LaMn3O4 (Pm-3n)

This crystal was derived from LaCu3O4 (Pm-3n) by replacing Cu by Ag, then replacing Ag by Mn.

We optimised the atoms and lattice with plane-wave r2SCAN in our DFT code, keeping the symmetry. For comparison we relaxed it with the hybrid HSE06 (our DFT code).

Computing times, on virtual CPUs of a shared Intel Xeon server
Method | k-points | One run
r2SCAN (our DFT code) | 5×5×5 | 74 s on 1 CPU
r2SCAN (VASP) | 5×5×5 | not given
TM (VASP) | 5×5×5 | not given
r2SCAN (our DFT code, second run) | 5×5×5 | 48 s on 1 CPU
HSE06 (our DFT code) | 5×5×5 | 50 s on 12 CPUs
HSEsol (our DFT code) | 5×5×5 | 51 s on 12 CPUs
PBEsol+DMFT (w2dynamics) | 6×6×6 | not given
One run is the wall time to compute the 16-atom cell from scratch, at fixed geometry with those k-points, plus any analysis of its bands, orbitals and charges, which differs between methods. DMFT's k-points and times are for primitive cells, which can have fewer atoms, and one run covers its bands and all the iterations of its loop.

A machine-learned potential finds that this structure, once disturbed, distorts and gains at least 9 meV per atom. r2SCAN tends to overstate a metal's moments. The formation energy's elemental references include antiferromagnetic fcc Mn. HSE06 tends to make a metal's bands too wide and its moments too large, so a GGA is often nearer to measurement. Bulk LaMn3O4 was computed with parallel spins. At its relaxed geometry under PBEsol, the lower of two antiparallel starts ends about 20 meV per magnetic atom higher, and no other order was tried. That test may not hold for r2SCAN, which finds much larger moments.

Formation energy (eV/atom): r2SCAN gives −2.169, HSE06 gives −2.006
Spin moment per atom (μB): r2SCAN gives 1.53, HSE06 gives 1.75
Volume per atom (Å³): r2SCAN gives 12.65, HSE06 gives 13.30
Bulk modulus (GPa): HSE06 gives 139

It has no band gap in r2SCAN, and the states at the Fermi level are mainly Mn d and O p. It has none in HSE06 or HSEsol either. The machine-learned potential SevenNet-0 disagrees on the bulk modulus, giving 83 GPa. PBEsol in our DFT code disagrees on the volume per atom, giving 11.49 Å³. Dynamical mean-field theory (PBEsol+DMFT in w2dynamics; U = 6.8 eV and J = 0.76 eV on Mn d; a static U of 8 eV on O p; no 4f states) describes the paramagnet at 600 K. Such results depend on U and J, and some true Mott insulators stay metals. The paramagnet is a bad metal, in which d electrons of Mn scatter too strongly to form quasiparticles, so it has no mass enhancement. It has unscreened d moments of up to 4.5 μB.

At 0 K, PBEsol in our DFT code finds no imaginary vibration at the zone centre, though HSE06 finds it unstable, with imaginary vibration at the zone centre (down to 153i cm⁻¹).

The crystal is cubic (Pm-3n). Its primitive cell in POSCAR format:
LaMn3O4
1.0
5.872 0 0
0 5.872 0
0 0 5.872
O Mn La
8 6 2
Direct
0.25 0.25 0.25
0.75 0.75 0.75
0.25 0.75 0.75
0.75 0.25 0.25
0.75 0.75 0.25
0.25 0.25 0.75
0.75 0.25 0.75
0.25 0.75 0.25
0.25 0 0.5
0.75 0 0.5
0.5 0.75 0
0.5 0.25 0
0 0.5 0.75
0 0.5 0.25
0 0 0
0.5 0.5 0.5